Relaxed structures: PbSn2O3

Sheets with different numbers of (100) layers were taken from layered PbSn2O3, stacked as in the bulk. Indices refer to the conventional cell of the ordered crystal (P21/m). On the tetragonal axes of the simpler crystal in which Sn and Pb aren't told apart, (100) is of the type {001}. Each sheet stands free in vacuum, and its atoms and in-plane lattice relaxed.

PbSn2O3 (P21/m), relaxed in PBE+D3(BJ):
{"group": "P2_1/m", "cell": {"a": 4.841, "b": 3.905, "c": 11.702, "beta": 90.69}, "sites": [["O", "2e", 0.006, 0.25, 0.9192], ["O", "2e", 0.0086, 0.25, 0.2393], ["O", "2e", 0.0145, 0.75, 0.4075], ["Pb", "2e", 0.2504, 0.75, 0.5899], ["Sn", "2e", 0.2332, 0.75, 0.2439], ["Sn", "2e", 0.2399, 0.75, 0.9207]]}

A sheet of PbSn2O3 (P21/m), 2 layers, relaxed in PBE+D3(BJ):
24
Lattice="3.9787 0 0 0 11.3919 0 0 0 20.2657" pbc="T T F"
Pb 2.984 6.682 6.409
Sn 2.984 2.764 6.514
Sn 2.984 10.48 6.545
O 0.995 2.728 7.604
O 2.984 4.668 7.615
O 0.995 6.756 7.629
O 0.995 10.462 7.633
O 2.984 0.911 7.781
O 2.984 8.655 7.766
Sn 0.995 8.597 8.809
Sn 0.995 0.928 8.869
Pb 0.995 4.699 8.876
Pb 2.984 6.751 11.39
Sn 2.984 10.522 11.397
Sn 2.984 2.854 11.456
O 0.995 2.796 12.5
O 0.995 10.539 12.485
O 2.984 0.988 12.633
O 2.984 4.695 12.637
O 0.995 6.782 12.65
O 2.984 8.722 12.662
Sn 0.995 0.97 13.721
Sn 0.995 8.686 13.752
Pb 0.995 4.769 13.857
